Relaxed structures: Sn2Ge2SeSTe2

Biaxial strain was applied to Sn2Ge2SeSTe2 in the (001) plane. Positive strain is tensile. Indices refer to the conventional cell of the ordered crystal (Pm). The atoms and the rest of the lattice relaxed, so that the only stress is the imposed one.

Sn2Ge2SeSTe2 (Pm), relaxed in rev-vdW-DF2 (Quantum ESPRESSO):
{"group": "Pm", "cell": {"a": 4.79, "b": 4.089, "c": 11.297, "beta": 90.25}, "sites": [["Ge", "1a", 0.0717, 0, 0.887], ["Ge", "1a", 0.9083, 0, 0.3854], ["S", "1b", 0.7655, 0.5, 0.8547], ["Se", "1b", 0.2467, 0.5, 0.3513], ["Sn", "1b", 0.3238, 0.5, 0.1051], ["Sn", "1b", 0.6839, 0.5, 0.6224], ["Te", "1a", 0.2453, 0, 0.6491], ["Te", "1a", 0.7546, 0, 0.145]]}

Sn2Ge2SeSTe2 (Pm), relaxed in LDA (GPAW):
{"group": "Pm", "cell": {"a": 4.661, "b": 4.005, "c": 10.86, "beta": 90.24}, "sites": [["Ge", "1a", 0.0593, 0, 0.8955], ["Ge", "1a", 0.9208, 0, 0.3955], ["S", "1b", 0.7576, 0.5, 0.8543], ["Se", "1b", 0.2544, 0.5, 0.3502], ["Sn", "1b", 0.3231, 0.5, 0.0958], ["Sn", "1b", 0.6862, 0.5, 0.6142], ["Te", "1a", 0.2472, 0, 0.6489], ["Te", "1a", 0.7513, 0, 0.1457]]}

Sn2Ge2SeSTe2 (Pm), relaxed in r2SCAN+rVV10 (VASP):
{"group": "Pm", "cell": {"a": 4.836, "b": 4.05, "c": 11.25, "beta": 90.31}, "sites": [["Ge", "1a", 0.0768, 0, 0.8869], ["Ge", "1a", 0.9035, 0, 0.3835], ["S", "1b", 0.7775, 0.5, 0.8531], ["Se", "1b", 0.2351, 0.5, 0.35], ["Sn", "1b", 0.323, 0.5, 0.1065], ["Sn", "1b", 0.6835, 0.5, 0.6232], ["Te", "1a", 0.2533, 0, 0.6516], ["Te", "1a", 0.7473, 0, 0.1452]]}

Sn2Ge2SeSTe2 (Pm), -3% biaxial strain in the (001) plane, relaxed in rev-vdW-DF2 (Quantum ESPRESSO):
{"group": "Pm", "cell": {"a": 4.648, "b": 3.966, "c": 11.444, "beta": 90.11}, "sites": [["Ge", "1a", 0.0722, 0, 0.887], ["Ge", "1a", 0.9069, 0, 0.3868], ["S", "1b", 0.7506, 0.5, 0.8537], ["Se", "1b", 0.2604, 0.5, 0.3509], ["Sn", "1b", 0.3155, 0.5, 0.1015], ["Sn", "1b", 0.6936, 0.5, 0.6186], ["Te", "1a", 0.238, 0, 0.6521], ["Te", "1a", 0.7627, 0, 0.1494]]}

Sn2Ge2SeSTe2 (Pm), -3% biaxial strain in the (001) plane, relaxed in LDA (GPAW):
{"group": "Pm", "cell": {"a": 4.521, "b": 3.884, "c": 11.098, "beta": 90.1}, "sites": [["Ge", "1a", 0.0697, 0, 0.8922], ["Ge", "1a", 0.9067, 0, 0.3919], ["S", "1b", 0.7487, 0.5, 0.8531], ["Se", "1b", 0.2622, 0.5, 0.3518], ["Sn", "1b", 0.3075, 0.5, 0.0957], ["Sn", "1b", 0.7032, 0.5, 0.6111], ["Te", "1a", 0.2438, 0, 0.6543], ["Te", "1a", 0.7583, 0, 0.1499]]}

Sn2Ge2SeSTe2 (Pm), -3% biaxial strain in the (001) plane, relaxed in r2SCAN+rVV10 (VASP):
{"group": "Pm", "cell": {"a": 4.691, "b": 3.928, "c": 11.419, "beta": 90.16}, "sites": [["Ge", "1a", 0.0808, 0, 0.8859], ["Ge", "1a", 0.8979, 0, 0.3834], ["S", "1b", 0.7657, 0.5, 0.8522], ["Se", "1b", 0.2459, 0.5, 0.3505], ["Sn", "1b", 0.3093, 0.5, 0.1055], ["Sn", "1b", 0.6983, 0.5, 0.6207], ["Te", "1a", 0.2482, 0, 0.6537], ["Te", "1a", 0.7538, 0, 0.1481]]}

Sn2Ge2SeSTe2 (Pm), -1.5% biaxial strain in the (001) plane, relaxed in rev-vdW-DF2 (Quantum ESPRESSO):
{"group": "Pm", "cell": {"a": 4.72, "b": 4.027, "c": 11.377, "beta": 90.17}, "sites": [["Ge", "1a", 0.0727, 0, 0.8865], ["Ge", "1a", 0.9065, 0, 0.3855], ["S", "1b", 0.7582, 0.5, 0.8544], ["Se", "1b", 0.2535, 0.5, 0.3514], ["Sn", "1b", 0.3198, 0.5, 0.1044], ["Sn", "1b", 0.6888, 0.5, 0.6214], ["Te", "1a", 0.2411, 0, 0.6499], ["Te", "1a", 0.7595, 0, 0.1466]]}

Sn2Ge2SeSTe2 (Pm), -1.5% biaxial strain in the (001) plane, relaxed in LDA (GPAW):
{"group": "Pm", "cell": {"a": 4.591, "b": 3.944, "c": 10.959, "beta": 90.18}, "sites": [["Ge", "1a", 0.0633, 0, 0.894], ["Ge", "1a", 0.9161, 0, 0.3942], ["S", "1b", 0.752, 0.5, 0.8543], ["Se", "1b", 0.2598, 0.5, 0.3508], ["Sn", "1b", 0.3177, 0.5, 0.0956], ["Sn", "1b", 0.6918, 0.5, 0.6135], ["Te", "1a", 0.2432, 0, 0.6504], ["Te", "1a", 0.7561, 0, 0.1473]]}

Sn2Ge2SeSTe2 (Pm), -1.5% biaxial strain in the (001) plane, relaxed in r2SCAN+rVV10 (VASP):
{"group": "Pm", "cell": {"a": 4.764, "b": 3.989, "c": 11.337, "beta": 90.22}, "sites": [["Ge", "1a", 0.079, 0, 0.8862], ["Ge", "1a", 0.9007, 0, 0.3831], ["S", "1b", 0.7713, 0.5, 0.8529], ["Se", "1b", 0.2408, 0.5, 0.3503], ["Sn", "1b", 0.3169, 0.5, 0.1064], ["Sn", "1b", 0.6901, 0.5, 0.6226], ["Te", "1a", 0.2497, 0, 0.6523], ["Te", "1a", 0.7514, 0, 0.1462]]}

Sn2Ge2SeSTe2 (Pm), +1.5% biaxial strain in the (001) plane, relaxed in rev-vdW-DF2 (Quantum ESPRESSO) (doubtful):
{"group": "Pm", "cell": {"a": 4.864, "b": 4.15, "c": 11.078, "beta": 90.6}, "sites": [["Ge", "1a", 0.0162, 0, 0.903], ["Ge", "1a", 0.9689, 0, 0.4037], ["S", "1b", 0.7359, 0.5, 0.8517], ["Se", "1b", 0.2764, 0.5, 0.3464], ["Sn", "1b", 0.3347, 0.5, 0.0941], ["Sn", "1b", 0.6721, 0.5, 0.6138], ["Te", "1a", 0.2504, 0, 0.6457], ["Te", "1a", 0.7455, 0, 0.1416]]}

Sn2Ge2SeSTe2 (Pm), +1.5% biaxial strain in the (001) plane, relaxed in LDA (GPAW):
{"group": "Pm", "cell": {"a": 4.731, "b": 4.064, "c": 10.71, "beta": 90.4}, "sites": [["Ge", "1a", 0.0234, 0, 0.9064], ["Ge", "1a", 0.9598, 0, 0.408], ["S", "1b", 0.7432, 0.5, 0.8515], ["Se", "1b", 0.2677, 0.5, 0.3462], ["Sn", "1b", 0.3308, 0.5, 0.0877], ["Sn", "1b", 0.6789, 0.5, 0.6077], ["Te", "1a", 0.2564, 0, 0.648], ["Te", "1a", 0.7398, 0, 0.1445]]}

Sn2Ge2SeSTe2 (Pm), +1.5% biaxial strain in the (001) plane, relaxed in r2SCAN+rVV10 (VASP):
{"group": "Pm", "cell": {"a": 4.909, "b": 4.111, "c": 10.957, "beta": 90.61}, "sites": [["Ge", "1a", 0.0057, 0, 0.909], ["Ge", "1a", 0.9811, 0, 0.411], ["S", "1b", 0.739, 0.5, 0.8485], ["Se", "1b", 0.2725, 0.5, 0.3441], ["Sn", "1b", 0.3329, 0.5, 0.0917], ["Sn", "1b", 0.673, 0.5, 0.6101], ["Te", "1a", 0.2616, 0, 0.6452], ["Te", "1a", 0.7344, 0, 0.1404]]}

Sn2Ge2SeSTe2 (Pm), +3% biaxial strain in the (001) plane, relaxed in rev-vdW-DF2 (Quantum ESPRESSO):
{"group": "Pm", "cell": {"a": 4.936, "b": 4.211, "c": 10.938, "beta": 90.57}, "sites": [["Ge", "1a", 0.0089, 0, 0.9061], ["Ge", "1a", 0.9756, 0, 0.4079], ["S", "1b", 0.7413, 0.5, 0.8506], ["Se", "1b", 0.2696, 0.5, 0.3454], ["Sn", "1b", 0.3368, 0.5, 0.0905], ["Sn", "1b", 0.6712, 0.5, 0.6103], ["Te", "1a", 0.2618, 0, 0.6467], ["Te", "1a", 0.7347, 0, 0.1425]]}

Sn2Ge2SeSTe2 (Pm), +3% biaxial strain in the (001) plane, relaxed in LDA (GPAW):
{"group": "Pm", "cell": {"a": 4.801, "b": 4.124, "c": 10.567, "beta": 90.42}, "sites": [["Ge", "1a", 0.0163, 0, 0.9093], ["Ge", "1a", 0.9668, 0, 0.4113], ["S", "1b", 0.7486, 0.5, 0.8508], ["Se", "1b", 0.2613, 0.5, 0.345], ["Sn", "1b", 0.3349, 0.5, 0.0839], ["Sn", "1b", 0.6757, 0.5, 0.6044], ["Te", "1a", 0.2663, 0, 0.6496], ["Te", "1a", 0.73, 0, 0.1458]]}

Sn2Ge2SeSTe2 (Pm), +3% biaxial strain in the (001) plane, relaxed in r2SCAN+rVV10 (VASP):
{"group": "Pm", "cell": {"a": 4.981, "b": 4.171, "c": 10.808, "beta": 90.61}, "sites": [["Ge", "1a", 0.0024, 0, 0.9109], ["Ge", "1a", 0.9838, 0, 0.4135], ["S", "1b", 0.7467, 0.5, 0.8478], ["Se", "1b", 0.2639, 0.5, 0.3435], ["Sn", "1b", 0.3358, 0.5, 0.0886], ["Sn", "1b", 0.6708, 0.5, 0.6071], ["Te", "1a", 0.2714, 0, 0.6468], ["Te", "1a", 0.7252, 0, 0.1418]]}

Sn2Ge2SeSTe2 (Pm), +3% biaxial strain in the (001) plane, other dimensions held, relaxed in rev-vdW-DF2 (Quantum ESPRESSO):
{"group": "Pm", "cell": {"a": 4.936, "b": 4.211, "c": 11.294, "beta": 90.25}, "sites": [["Ge", "1a", 0.0704, 0, 0.8855], ["Ge", "1a", 0.9093, 0, 0.3835], ["S", "1b", 0.78, 0.5, 0.854], ["Se", "1b", 0.2323, 0.5, 0.3506], ["Sn", "1b", 0.3327, 0.5, 0.108], ["Sn", "1b", 0.675, 0.5, 0.6251], ["Te", "1a", 0.2538, 0, 0.6492], ["Te", "1a", 0.7466, 0, 0.1442]]}

Sn2Ge2SeSTe2 (Pm), +3% biaxial strain in the (001) plane, other dimensions held, relaxed in LDA (GPAW):
{"group": "Pm", "cell": {"a": 4.801, "b": 4.124, "c": 10.86, "beta": 90.25}, "sites": [["Ge", "1a", 0.056, 0, 0.8952], ["Ge", "1a", 0.9246, 0, 0.3944], ["S", "1b", 0.7711, 0.5, 0.8538], ["Se", "1b", 0.2413, 0.5, 0.3486], ["Sn", "1b", 0.3328, 0.5, 0.0979], ["Sn", "1b", 0.6762, 0.5, 0.6174], ["Te", "1a", 0.2543, 0, 0.6483], ["Te", "1a", 0.7437, 0, 0.1445]]}

Sn2Ge2SeSTe2 (Pm), +3% biaxial strain in the (001) plane, other dimensions held, relaxed in r2SCAN+rVV10 (VASP):
{"group": "Pm", "cell": {"a": 4.981, "b": 4.171, "c": 11.249, "beta": 90.31}, "sites": [["Ge", "1a", 0.0748, 0, 0.8856], ["Ge", "1a", 0.9052, 0, 0.3816], ["S", "1b", 0.7909, 0.5, 0.8522], ["Se", "1b", 0.2218, 0.5, 0.3486], ["Sn", "1b", 0.3322, 0.5, 0.1089], ["Sn", "1b", 0.6743, 0.5, 0.6261], ["Te", "1a", 0.262, 0, 0.6522], ["Te", "1a", 0.7388, 0, 0.1448]]}
